Crystal record: YAgCuGa (F-43m)

This crystal was derived from YAgCuIn (F-43m) by replacing In by Ga.

How was it computed?
We optimised the atoms and lattice with plane-wave PBEsol in VASP, keeping the symmetry. We then ran the hybrid HSE06 (VASP) on the result. For comparison we relaxed it with the machine-learned potential PET-OMat-S and r2SCAN (VASP).

Computing times, on virtual CPUs of a shared Intel Xeon server
Method | k-points | One run
PBEsol (VASP) | 10×10×10 | 78 s on 1 CPU
r2SCAN (VASP) | 10×10×10 | 2.5 min on 2 CPUs
HSE06 (VASP) | 8×8×8 | 7.1 min on 16 CPUs
PET-OMat-S | n/a | under 1 s on 1 CPU
One run is the wall time to compute the 4-atom cell from scratch, at fixed geometry with those k-points, plus any analysis of its bands, orbitals and charges, which differs between methods. HSE06 (VASP) takes its exact exchange from every second k-point along each axis.

A machine-learned potential finds that this structure, once disturbed, distorts and gains at least 33 meV per atom. The Fermi velocity is from interpolated bands, which at times puts it 10 to 20% too low. HSE06 tends to make a metal's bands too wide and its moments too large, so a GGA is often nearer to measurement. The density of states is a broadened average over interpolated bands, and can be 20% or more from the value at the Fermi level itself.

Where are the atoms?
Cubic, F-43m (No. 216), with a = 6.550 Å
Cu 4c (1/4, 1/4, 1/4)
Y 4a (0, 0, 0)
Ag 4d (1/4, 1/4, 3/4)
Ga 4b (0, 0, 1/2)

What does the calculation predict?
Property | PBEsol | HSE06 | PET-OMat-S | r2SCAN
Formation energy (eV/atom) | −0.324 | n/a | −0.299 | −0.310
Volume per atom (Å³) | 17.57 | n/a | 18.37 | 18.04
Bulk modulus (GPa) | 97 | n/a | 82 | n/a
Density of states at E_F (states/eV per atom) | 0.33 | 0.23 | n/a | 0.31
Shear modulus (GPa) | 8 | n/a | 11 | n/a
Debye temperature from elasticity (K) | 136 | n/a | 154 | n/a
Highest phonon at Γ (cm⁻¹) | 190 | n/a | 178 | 188
Mean Fermi velocity (10⁵ m/s) | 7.1 | 9.4 | n/a | 7.6

It has no band gap in PBEsol. It has none in HSE06 either. In GPAW, PBEsol gives a Debye temperature from elasticity of 155 K.

What is known of its stability?
At 0 K, PBEsol finds no imaginary vibration at the zone centre, though r2SCAN finds almost no stiffness against one strain.